Relaxed structures: TaNbC2

The amount of Ti in TaNbC2 was varied, by putting it in place of one Ta atom in cells of 32 and 16 atoms. In each cell the atoms and the lattice relaxed.

Ti substituting for Ta in TaNbC2 (P4/mmm), 12.5% Ti, relaxed in r2SCAN (VASP):
{"group": "I4/mmm", "cell": {"a": 8.934, "c": 8.935}, "sites": [["C", "4d", 0, 0.5, 0.25], ["C", "4e", 0, 0, 0.2513], ["C", "8f", 0.25, 0.25, 0.25], ["C", "8i", 0, 0.2501, 0], ["C", "8j", 0, 0.2486, 0.5], ["Nb", "16n", 0, 0.2476, 0.2521], ["Ta", "2a", 0, 0, 0], ["Ta", "4c", 0, 0.5, 0], ["Ta", "8h", 0.2485, 0.2485, 0.5], ["Ti", "2b", 0, 0, 0.5]]}

Ti substituting for Ta in TaNbC2 (P4/mmm), 12.5% Ti, relaxed in PBEsol (GPAW):
{"group": "I4/mmm", "cell": {"a": 8.873, "c": 8.875}, "sites": [["C", "4d", 0, 0.5, 0.25], ["C", "4e", 0, 0, 0.2518], ["C", "8f", 0.25, 0.25, 0.25], ["C", "8i", 0, 0.2501, 0], ["C", "8j", 0, 0.2481, 0.5], ["Nb", "16n", 0, 0.2481, 0.2516], ["Ta", "2a", 0, 0, 0], ["Ta", "4c", 0, 0.5, 0], ["Ta", "8h", 0.2487, 0.2487, 0.5], ["Ti", "2b", 0, 0, 0.5]]}

Ti substituting for Ta in TaNbC2 (P4/mmm), 25% Ti, relaxed in r2SCAN (VASP):
{"group": "I4/mmm", "cell": {"a": 6.307, "c": 8.921}, "sites": [["C", "4d", 0, 0.5, 0.25], ["C", "4e", 0, 0, 0.249], ["C", "8h", 0.2489, 0.2489, 0], ["Nb", "8f", 0.25, 0.25, 0.25], ["Ta", "2b", 0, 0, 0.5], ["Ta", "4c", 0, 0.5, 0], ["Ti", "2a", 0, 0, 0]]}

Ti substituting for Ta in TaNbC2 (P4/mmm), 25% Ti, relaxed in PBEsol (GPAW):
{"group": "I4/mmm", "cell": {"a": 6.263, "c": 8.859}, "sites": [["C", "4d", 0, 0.5, 0.25], ["C", "4e", 0, 0, 0.2486], ["C", "8h", 0.2484, 0.2484, 0], ["Nb", "8f", 0.25, 0.25, 0.25], ["Ta", "2b", 0, 0, 0.5], ["Ta", "4c", 0, 0.5, 0], ["Ti", "2a", 0, 0, 0]]}
